Relaxed structures: TaMoS2Te2

In TaMoS2Te2, one Mo atom in 4 was replaced by Sc, Ga or Sb. All runs used one cell of 24 atoms, in which the atoms and the lattice relaxed.

TaMoS2Te2 (P-6m2), relaxed in rev-vdW-DF2 (Quantum ESPRESSO):
{"group": "P-6m2", "cell": {"a": 3.325, "c": 13.581}, "sites": [["Mo", "1d", "1/3", "2/3", 0.5], ["S", "2i", "2/3", "1/3", 0.3881], ["Ta", "1e", "2/3", "1/3", 0], ["Te", "2h", "1/3", "2/3", 0.1513]]}

Sc substituting for Mo in TaMoS2Te2 (P-6m2), 1 in 4, relaxed in rev-vdW-DF2 (Quantum ESPRESSO):
{"group": "P-6m2", "cell": {"a": 6.87, "c": 13.012}, "sites": [["Mo", "3k", 0.0073, 0.5037, 0.5], ["S", "2i", "2/3", "1/3", 0.388], ["S", "6n", 0.1747, 0.3494, 0.3845], ["Sc", "1b", 0, 0, 0.5], ["Ta", "1e", "2/3", "1/3", 0], ["Ta", "3j", 0.1774, 0.3548, 0], ["Te", "2g", 0, 0, 0.1427], ["Te", "6n", 0.5004, 0.0008, 0.1547]]}

Ga substituting for Mo in TaMoS2Te2 (P-6m2), 1 in 4, relaxed in rev-vdW-DF2 (Quantum ESPRESSO):
{"group": "P-6m2", "cell": {"a": 6.881, "c": 12.981}, "sites": [["Ga", "1b", 0, 0, 0.5], ["Mo", "3k", 0.0087, 0.5044, 0.5], ["S", "2i", "2/3", "1/3", 0.3884], ["S", "6n", 0.173, 0.346, 0.3849], ["Ta", "1e", "2/3", "1/3", 0], ["Ta", "3j", 0.1775, 0.3551, 0], ["Te", "2g", 0, 0, 0.1424], ["Te", "6n", 0.5006, 0.0012, 0.1547]]}

Sb substituting for Mo in TaMoS2Te2 (P-6m2), 1 in 4, relaxed in rev-vdW-DF2 (Quantum ESPRESSO):
{"group": "P-6m2", "cell": {"a": 6.989, "c": 13.018}, "sites": [["Mo", "3k", 0.0106, 0.5053, 0.5], ["S", "2i", "2/3", "1/3", 0.3896], ["S", "6n", 0.1803, 0.3606, 0.3829], ["Sb", "1b", 0, 0, 0.5], ["Ta", "1e", "2/3", "1/3", 0], ["Ta", "3j", 0.1772, 0.3544, 0], ["Te", "2g", 0, 0, 0.1389], ["Te", "6n", 0.5011, 0.0021, 0.1509]]}
